Relaxed structures: CoNi3Al4

Hydrostatic pressure was applied to CoNi3Al4. The atoms and the lattice relaxed at each pressure.

CoNi3Al4 (P4/mmm), relaxed in rSCAN (VASP):
{"group": "P4/mmm", "cell": {"a": 2.843, "c": 11.451}, "sites": [["Al", "2h", 0.5, 0.5, 0.1234], ["Al", "2h", 0.5, 0.5, 0.3746], ["Co", "1a", 0, 0, 0], ["Ni", "1b", 0, 0, 0.5], ["Ni", "2g", 0, 0, 0.248]]}

CoNi3Al4 (P4/mmm), at 1.5 GPa, relaxed in PBEsol (VASP):
{"group": "P4/mmm", "cell": {"a": 2.838, "c": 11.433}, "sites": [["Al", "2h", 0.5, 0.5, 0.1229], ["Al", "2h", 0.5, 0.5, 0.3745], ["Co", "1a", 0, 0, 0], ["Ni", "1b", 0, 0, 0.5], ["Ni", "2g", 0, 0, 0.2478]]}

CoNi3Al4 (P4/mmm), at 3 GPa, relaxed in PBEsol (VASP):
{"group": "P4/mmm", "cell": {"a": 2.831, "c": 11.403}, "sites": [["Al", "2h", 0.5, 0.5, 0.123], ["Al", "2h", 0.5, 0.5, 0.3745], ["Co", "1a", 0, 0, 0], ["Ni", "1b", 0, 0, 0.5], ["Ni", "2g", 0, 0, 0.2479]]}

CoNi3Al4 (P4/mmm), at 6 GPa, relaxed in PBEsol (VASP):
{"group": "P4/mmm", "cell": {"a": 2.816, "c": 11.345}, "sites": [["Al", "2h", 0.5, 0.5, 0.1231], ["Al", "2h", 0.5, 0.5, 0.3745], ["Co", "1a", 0, 0, 0], ["Ni", "1b", 0, 0, 0.5], ["Ni", "2g", 0, 0, 0.248]]}

CoNi3Al4 (P4/mmm), at 6 GPa, relaxed in rSCAN (VASP):
{"group": "P4/mmm", "cell": {"a": 2.813, "c": 11.335}, "sites": [["Al", "2h", 0.5, 0.5, 0.1234], ["Al", "2h", 0.5, 0.5, 0.3745], ["Co", "1a", 0, 0, 0], ["Ni", "1b", 0, 0, 0.5], ["Ni", "2g", 0, 0, 0.2477]]}
